Orthorhombic MoW2H3 from first principles

MoW2H3 was built from WH (P63/mmc) by replacing 33.3% of the W by Mo in an ordered pattern.

Method
We optimised the atoms and lattice with plane-wave r2SCAN in our DFT code, keeping the symmetry. For comparison we relaxed it with the hybrid HSE06 (our DFT code) and PBEsol (our DFT code).

Computing times, on virtual CPUs of a shared AMD EPYC server
Method | k-points | One run
r2SCAN (our DFT code) | 7×7×7 | 39 s on 1 CPU
PBEsol (our DFT code) | 7×7×7 | 25 s on 1 CPU
r2SCAN-L (VASP) | 7×7×7 | not given
r2SCAN+SOC (our DFT code) | 7×7×7 | 92 s on 1 CPU
HSE06 (our DFT code) | 7×7×7 | 70 s on 4 CPUs
RPA@r2SCAN (VASP) | n/a | not given
One run is the wall time to compute the 12-atom cell from scratch, at fixed geometry with those k-points, plus any analysis of its bands, orbitals and charges, which differs between methods. The RPA's time for a cell covers about twenty starts of its program, on the primitive cell and several k-meshes, which count as one run.

HSE06 tends to make a metal's bands too wide and its moments too large, so a GGA is often nearer to measurement. The density of states is a broadened average over interpolated bands, and can be 20% or more from the value at the Fermi level itself.

Structure
The crystal is orthorhombic (Cmcm). Its primitive cell in extended XYZ format, in Å:
12
Lattice="0 0 -4.7441 4.3787 -2.5274 0 -0.0006 -5.0557 0" pbc="T T T"
H 0.003 -0.005 0
H 1.457 -2.523 0
H 2.919 -5.055 0
H 0.003 -0.005 -2.372
H 1.457 -2.523 -2.372
H 2.919 -5.055 -2.372
W 1.459 -4.214 -3.558
W 2.918 -6.74 -3.558
W 2.92 -3.371 -1.186
W 4.378 -5.897 -1.186
Mo 0.002 -1.684 -3.558
Mo 1.457 -0.844 -1.186

Properties
Property | Method and value
Formation energy (eV/atom) | r2SCAN gives 0.129, HSE06 gives 0.139, PBEsol gives −0.005
Volume per atom (Å³) | r2SCAN gives 8.75, HSE06 gives 8.66, PBEsol gives 8.66
Bulk modulus (GPa) | HSE06 gives 315, PBEsol gives 304
Density of states within 0.4 eV of E_F (states/eV per atom) | r2SCAN gives 0.38, HSE06 gives 0.30, PBEsol gives 0.40
Shear modulus (GPa) | HSE06 gives 170, PBEsol gives 170

It has no band gap in r2SCAN, and the states at the Fermi level are mainly W d and Mo d. It has none in HSE06 either. The machine-learned potential MACE-MPA-0 disagrees on the shear modulus, giving 120 GPa.

Stability
At 0 K, r2SCAN finds no imaginary vibration at the zone centre. In r2SCAN it is unstable against its elements. The RPA's numerical error is about 5 meV per atom in a crystal with a clear gap and 15 in one without, or at times three times that, so it doesn't resolve smaller differences. Between two structures, the frozen 4f shell of W can add up to 5 meV per atom for each 1% by which their volumes differ. In RPA@r2SCAN (VASP), at the r2SCAN geometry, this crystal's formation energy from the elements is 0.172 eV/atom, and its energy of mixing from WH and MoH in the P63/mmc structure is 11.6 meV/atom.